Monoclinic Sn2Ge6SeS3Te4 from first principles

This crystal was modelled from SnGe3Se2Te2 (R3m; itself made from GeTe by substitution) by replacing 75% of the Se by S in an ordered pattern.

VASP relaxed the cell in PBEsol, with PBE PAW potentials (S, Ge_d, Se, Sn_d, Te), a 500 eV cutoff, Gaussian smearing of 0.02 eV. A copy was also relaxed with the machine-learned potential PET-OMat-S.

Computing times, on virtual CPUs of a shared Intel Xeon server
Method | k-points | One run
PBEsol (VASP) | 7×4×2 | not given
r2SCAN (GPAW) | 7×4×2 | 4.5 min on 6 CPUs
HSE06 (VASP) | 4×2×1 | not given
G0W0@PBEsol (VASP) | 4×2×1 | not given
evGW0@r2SCAN (VASP) | 2×2×1 | not given
PET-OMat-S | n/a | under 1 s on 1 CPU
One run is the wall time to compute the 16-atom cell from scratch, at fixed geometry with those k-points, plus any analysis of its bands, orbitals and charges, which differs between methods.

Spin-orbit coupling is left out of the properties listed below, though the crystal holds Te. The formation energy's elemental references include the S8 molecule. A review of the runs doubts the band gap from G0W0@PBEsol (VASP) and evGW0@r2SCAN (VASP), as the k-points may have missed a band edge, or a crossing of bands.

The crystal is monoclinic (Pm). Its primitive cell in extended XYZ format, in Å:
16
Lattice="-3.5136 0 -2.0286 -3.5147 0.0012 6.0876 1.1703 13.532 -2.027" pbc="T T T"
Ge -2.336 13.354 4.045
Ge -2.341 13.328 -0.003
Ge -0.006 10.472 0.01
Ge -3.513 10.487 2.028
Ge -1.165 6.916 -2.039
Ge -1.185 6.886 2.053
S -4.688 1.591 4.062
S -1.166 12.171 -2.038
S -1.174 12.144 2.033
Se -1.173 1.563 2.032
Sn -2.375 3.048 4.114
Sn -2.31 3.101 -0.056
Te -2.343 8.896 4.059
Te -2.345 8.889 0.004
Te -0.001 5.353 0.002
Te -3.518 5.301 2.037

Method | Band gap (eV) | Formation energy (eV/atom) | Volume per atom (Å³) | Bulk modulus (GPa)
PBEsol | 0.28 | −0.197 | 24.12 | n/a
PET-OMat-S | n/a | −0.184 | 26.29 | 32

The PBEsol gap is so narrow that the bands may be crossed or inverted. The self-consistent evGW0@r2SCAN in the program VASP gives a band gap of 0.28 eV.

At 0 K, PET-OMat-S finds no imaginary vibration in a supercell of 32 atoms. Its PBEsol energy of mixing from SnGe3Se2Te2 and SnGe3S2Te2 in the R3m structure is +8 meV/atom.